Trigonal InGa3AsBi3 from first principles

This crystal was derived from InGa3AsSb3 (R3m; itself made from GaSb by substitution) by replacing Sb by Bi.

How was it computed?
We optimised the atoms and lattice with plane-wave r2SCAN in our DFT code, keeping the symmetry. For comparison we relaxed it with PBEsol (our DFT code) and the machine-learned potential PET-OMAD-S.

Computing times, on virtual CPUs of a shared AMD EPYC server
Method | k-points | One run
r2SCAN (our DFT code) | 9×9×9 | 3.8 min on 1 CPU
PBEsol (our DFT code) | 9×9×9 | 2.9 min on 1 CPU
OFR2 (VASP) | 9×9×9 | not given
r2SCAN+SOC (our DFT code) | 9×9×9 | 2.8 min on 4 CPUs
HSE06 (our DFT code) | 9×9×9 | 1.9 min on 16 CPUs
HSE12 (our DFT code) | 9×9×9 | 2.4 min on 16 CPUs
PET-OMAD-S | n/a | under 1 s on 1 CPU
One run is the wall time to compute the 8-atom cell from scratch, at fixed geometry with those k-points, plus any analysis of its bands, orbitals and charges, which differs between methods.

The density of states is a broadened average over interpolated bands, and can be 20% or more from the value at the Fermi level itself.

What does the calculation predict?
Formation energy (eV/atom): r2SCAN gives −0.066, PBEsol gives 0.030, PET-OMAD-S gives 0.029
Volume per atom (Å³): r2SCAN gives 31.22, PBEsol gives 30.86, PET-OMAD-S gives 30.82
Bulk modulus (GPa): PBEsol gives 43, PET-OMAD-S gives 41
Density of states at E_F (states/eV per atom): r2SCAN gives 0.11, PBEsol gives 0.14
Shear modulus (GPa): PBEsol gives 19, PET-OMAD-S gives 15
Debye temperature from elasticity (K): PBEsol gives 177, PET-OMAD-S gives 158
Highest phonon at Γ (cm⁻¹): r2SCAN gives 236, PBEsol gives 233, PET-OMAD-S gives 230

It has no band gap in r2SCAN. It has none in HSE06 or HSE12 either.

What is known of its stability?
At 0 K, r2SCAN finds no imaginary vibration at the zone centre, though PET-OMAD-S finds a vibration that is very soft or unstable.

Where are the atoms?
The crystal is trigonal (R3m). Its primitive cell in POSCAR format:
InGa3AsBi3
1.0
-2.2203 -3.8457 0
4.4407 0 0
0 2.5638 14.6262
Ga As In Bi
3 1 1 3
Direct
0.9899 0.995 0.9849
0.5146 0.2573 0.7719
0.4919 0.7459 0.2378
0.6269 0.3134 0.9403
0.006 0.503 0.5091
0.1379 0.569 0.7069
0.6167 0.8083 0.425
0.116 0.058 0.1741